Relaxed structures: SrHg2In2

Films of SrHg2In2 with (100) faces were cut to different thicknesses. Each has the bulk's composition, and bare surfaces. The in-plane lattice was held at the bulk's, and all atoms relaxed.

SrHg2In2 (I4/mmm), relaxed in r2SCAN (VASP):
{"group": "I4/mmm", "cell": {"a": 4.593, "c": 12.935}, "sites": [["Hg", "4e", 0, 0, 0.392], ["In", "4d", 0, 0.5, 0.25], ["Sr", "2a", 0, 0, 0]]}

SrHg2In2 (I4/mmm), relaxed in PBEsol (Quantum ESPRESSO):
{"group": "I4/mmm", "cell": {"a": 4.537, "c": 12.84}, "sites": [["Hg", "4e", 0, 0, 0.3926], ["In", "4d", 0, 0.5, 0.25], ["Sr", "2a", 0, 0, 0]]}

The (100) surface of SrHg2In2 (I4/mmm), 4.6 Å film, relaxed in r2SCAN (VASP):
10
Lattice="4.5914 0 0 0 12.9362 0 0 0 15.2838" pbc="T T F"
In 0 3.441 6.123
In 0 9.495 6.123
Hg 2.296 1.592 6.585
Hg 2.296 11.344 6.585
Sr 2.296 6.468 6.795
Sr 0 0 8.489
Hg 0 4.876 8.698
Hg 0 8.06 8.698
In 2.296 3.027 9.161
In 2.296 9.909 9.161

The (100) surface of SrHg2In2 (I4/mmm), 4.6 Å film, relaxed in PBEsol (Quantum ESPRESSO):
10
Lattice="4.537 0 0 0 12.8387 0 0 0 15.2838" pbc="T T F"
In 0 3.397 6.189
In 0 9.442 6.189
Hg 2.268 1.526 6.552
Hg 2.268 11.313 6.552
Sr 2.268 6.419 6.803
Sr 0 0 8.481
Hg 0 4.894 8.732
Hg 0 7.945 8.732
In 2.268 3.022 9.095
In 2.268 9.816 9.095

The (100) surface of SrHg2In2 (I4/mmm), 6.9 Å film, relaxed in r2SCAN (VASP):
15
Lattice="4.5914 0 0 0 12.9362 0 0 0 17.5676" pbc="T T F"
In 0 3.314 6.232
In 0 9.623 6.232
Hg 2.296 1.429 6.482
Hg 2.296 11.507 6.482
Sr 2.296 6.468 6.729
Sr 0 0 8.784
In 2.296 3.254 8.784
Hg 0 4.995 8.784
Hg 0 7.941 8.784
In 2.296 9.682 8.784
Sr 2.296 6.468 10.839
Hg 2.296 1.429 11.085
Hg 2.296 11.507 11.085
In 0 3.314 11.336
In 0 9.623 11.336

The (100) surface of SrHg2In2 (I4/mmm), 6.9 Å film, relaxed in PBEsol (Quantum ESPRESSO):
15
Lattice="4.537 0 0 0 12.8387 0 0 0 17.5676" pbc="T T F"
In 0 3.282 6.257
In 0 9.556 6.257
Hg 2.268 1.408 6.509
Hg 2.268 11.43 6.509
Sr 2.268 6.419 6.746
Sr 0 0 8.784
In 2.268 3.226 8.784
Hg 0 4.97 8.784
Hg 0 7.869 8.784
In 2.268 9.613 8.784
Sr 2.268 6.419 10.821
Hg 2.268 1.408 11.058
Hg 2.268 11.43 11.058
In 0 3.282 11.31
In 0 9.556 11.31

The (100) surface of SrHg2In2 (I4/mmm), 9.1 Å film, relaxed in r2SCAN (VASP):
20
Lattice="4.5914 0 0 0 12.9362 0 0 0 19.8514" pbc="T T F"
In 0 3.306 6.296
In 0 9.63 6.296
Hg 2.296 1.441 6.477
Hg 2.296 11.495 6.477
Sr 2.296 6.468 6.761
Sr 0 0 8.678
Hg 0 5.039 8.73
Hg 0 7.897 8.73
In 2.296 3.263 8.789
In 2.296 9.673 8.789
Hg 2.296 1.429 11.122
In 0 3.205 11.063
In 0 9.731 11.063
Hg 2.296 11.507 11.122
Sr 2.296 6.468 11.173
Sr 0 0 13.091
Hg 0 5.027 13.374
Hg 0 7.909 13.374
In 2.296 3.162 13.555
In 2.296 9.774 13.555

The (100) surface of SrHg2In2 (I4/mmm), 9.1 Å film, relaxed in PBEsol (Quantum ESPRESSO):
20
Lattice="4.537 0 0 0 12.8387 0 0 0 19.8514" pbc="T T F"
In 0 3.265 6.343
In 0 9.574 6.343
Hg 2.268 1.416 6.512
Hg 2.268 11.422 6.512
Sr 2.268 6.419 6.806
Sr 0 0 8.701
Hg 0 5.008 8.744
Hg 0 7.831 8.744
In 2.268 3.231 8.797
In 2.268 9.607 8.797
Hg 2.268 1.412 11.107
In 0 3.188 11.054
In 0 9.651 11.054
Hg 2.268 11.427 11.107
Sr 2.268 6.419 11.15
Sr 0 0 13.045
Hg 0 5.003 13.339
Hg 0 7.836 13.339
In 2.268 3.155 13.509
In 2.268 9.684 13.509
